Crystal record: Ga7PAs5Sb (R3m)

The starting structure is that of GaAs (F-43m), with 1/7 of the As replaced by P and 1/7 of the As replaced by Sb in one ordered arrangement.

Method
VASP relaxed the cell in PBEsol, with PBE PAW potentials (P, Ga_d, As, Sb), a 450 eV cutoff, Gaussian smearing of 0.02 eV. A copy was also relaxed with the machine-learned potential PET-OMAD-S.

Computing times, on virtual CPUs of a shared Intel Xeon server
Method | k-points | One run
PBEsol (VASP) | 7×7×7 | 3.2 min on 6 CPUs
TPSS (VASP) | 7×7×7 | 35 min on 4 CPUs
PET-OMAD-S | n/a | under 1 s on 1 CPU
One run is the wall time to compute the 14-atom cell from scratch, at fixed geometry with those k-points, plus any analysis of its bands, orbitals and charges, which differs between methods.

The formation energy's elemental references include orthorhombic P.

Structure
Trigonal, R3m (No. 160, hexagonal axes), with a = 4.027 Å, c = 69.109 Å
P 3a (0, 0, 0.3219)
Ga 3a (0, 0, 0.9988), 3a (0, 0, 0.7126), 3a (0, 0, 0.4264), 3a (0, 0, 0.1403), 3a (0, 0, 0.8604), 3a (0, 0, 0.5740), 3a (0, 0, 0.2878)
As 3a (0, 0, 0.0343), 3a (0, 0, 0.7481), 3a (0, 0, 0.4620), 3a (0, 0, 0.8956), 3a (0, 0, 0.6094)
Sb 3a (0, 0, 0.1785)

Properties
Method | Formation energy (eV/atom) | Volume per atom (Å³) | Bulk modulus (GPa)
PBEsol | −0.274 | 23.11 | n/a
PET-OMAD-S | −0.278 | 23.09 | 63

It has no band gap in PBEsol.

Stability
At 0 K, PET-OMAD-S finds no imaginary vibration in a supercell of 56 atoms.